Relaxed structures: Ti3CN2

The C and N atoms of Ti3CN2 were arranged in different patterns on the sites that they share. All patterns used one cell of 12 atoms with 6 of these sites, and the atoms and the lattice relaxed.

Ti3CN2 (C2/c), relaxed in r2SCAN (VASP):
{"group": "C2/c", "cell": {"a": 5.235, "b": 9.051, "c": 5.232, "beta": 109.65}, "sites": [["C", "4e", 0, 0.4171, 0.75], ["N", "4e", 0, 0.0832, 0.75], ["N", "4e", 0, 0.2505, 0.25], ["Ti", "4c", 0.25, 0.25, 0], ["Ti", "8f", 0.2459, 0.4183, 0.5042]]}

Ti3CN2 (C2/c), relaxed in PBE (CP2K):
{"group": "C2/c", "cell": {"a": 5.247, "b": 9.074, "c": 5.245, "beta": 109.64}, "sites": [["C", "4e", 0, 0.4172, 0.75], ["N", "4e", 0, 0.0833, 0.75], ["N", "4e", 0, 0.2505, 0.25], ["Ti", "4c", 0.25, 0.25, 0], ["Ti", "8f", 0.2464, 0.4181, 0.5039]]}

Ti3CN2 (C2/m), Immm order, relaxed in PBE (CP2K):
{"group": "C2/m", "cell": {"a": 5.234, "b": 9.094, "c": 3.025, "beta": 125.27}, "sites": [["C", "2c", 0, 0, 0.5], ["N", "4h", 0, 0.334, 0.5], ["Ti", "2b", 0, 0.5, 0], ["Ti", "4g", 0, 0.1642, 0]]}

Ti3CN2 (C2/m), C2/m order, relaxed in r2SCAN (VASP):
{"group": "C2/m", "cell": {"a": 5.226, "b": 9.051, "c": 5.238, "beta": 109.52}, "sites": [["C", "4h", 0, 0.1667, 0.5], ["N", "2a", 0, 0, 0], ["N", "2d", 0, 0.5, 0.5], ["N", "4g", 0, 0.3325, 0], ["Ti", "4i", 0.2452, 0, 0.7506], ["Ti", "8j", 0.2492, 0.1683, 0.2544]]}

Ti3CN2 (C2/m), C2/m order, relaxed in PBE (CP2K):
{"group": "C2/m", "cell": {"a": 5.239, "b": 9.074, "c": 5.25, "beta": 109.51}, "sites": [["C", "4g", 0, 0.1667, 0], ["N", "2b", 0, 0.5, 0], ["N", "2c", 0, 0, 0.5], ["N", "4h", 0, 0.3325, 0.5], ["Ti", "4i", 0.2456, 0, 0.2506], ["Ti", "8j", 0.2494, 0.1681, 0.7541]]}
